Magnetic moments of Pr2Co2Al (C2/c)

The starting structure is Materials Project mp-11928.

VASP relaxed the atoms and the lattice in PBE, with PBE PAW potentials (Al, Co, Pr_3), a 520 eV cutoff, Gaussian smearing of 0.1 eV and 6×6×4 k-points along the computed cell's own vectors. The spins are collinear and spin–orbit coupling is left out, so no moment has an orbital part. An atom's moment is the part within a sphere round it, so the atoms' moments needn't add up to the cell's.

Computing times, on virtual CPUs of a shared server
Method | k-points | Work | Runs | Total CPU time
PBE (VASP) | 6×6×4 | 1 cell of 10 atoms, relaxed | 6 | 10 h
A total includes any relaxation, mostly from another method's geometry, and further runs for band edges, spin states, other properties or references, whose cells and meshes can differ.

The 4f electrons of Pr are frozen in the core, as in Pr³⁺, so no computed moment includes theirs. By Hund's rules the free ion has 3.2 μB, from spin and orbit together, and a crystal's field can lower that. The PBE formation energy is against the pure elements, each relaxed by the same method, and has no fitted corrections. In a test on known compounds, such values lay typically 0.05 eV per atom from measured enthalpies, and over 0.18 in one case of ten. It doesn't show whether the crystal is stable against other compounds.

The crystal is monoclinic (C2/c). Its 10-atom cell in extended XYZ format, in Å:
10
Lattice="4.8188 -2.8311 0.0029 4.8188 2.8311 0.0029 -1.7912 0 7.4392" pbc="T T T"
Al 3.475 -2.171 5.582
Al 4.371 2.171 1.863
Co 0.473 0.808 3.756
Co 6.477 0.808 7.408
Co 1.369 -0.808 0.037
Co 7.373 -0.808 3.689
Pr 1.884 0.816 6.353
Pr 5.066 0.816 4.812
Pr 5.962 -0.816 1.092
Pr 2.78 -0.816 2.634

Spin moments in μB, without the 4f electrons of Pr, in the same order of atoms:
PBE: 0.00 0.00 0.00 0.00 0.00 0.00 0.00 0.00 0.00 0.00

Net spin moment of the 10-atom cell, without the 4f electrons of Pr: PBE gives 0.00 μB
Formation energy: PBE gives −0.233 eV/atom
Volume: PBE gives 20.30 Å³ per atom

In PBE the state given has no atom with a moment of 0.1 μB or more, and no gap or one of under 0.1 eV. Its spins started with sizes of 2.5 μB on Co. The crystal was first relaxed from a start with parallel spins, and two other patterns of signs were then tried at that geometry. Both ended with much the same moments as the first. An order that wasn't tried may lie lower. The relaxation kept the symmetry of the atoms and their starting spins. Any distortions of under 0.02 Å were then averaged out.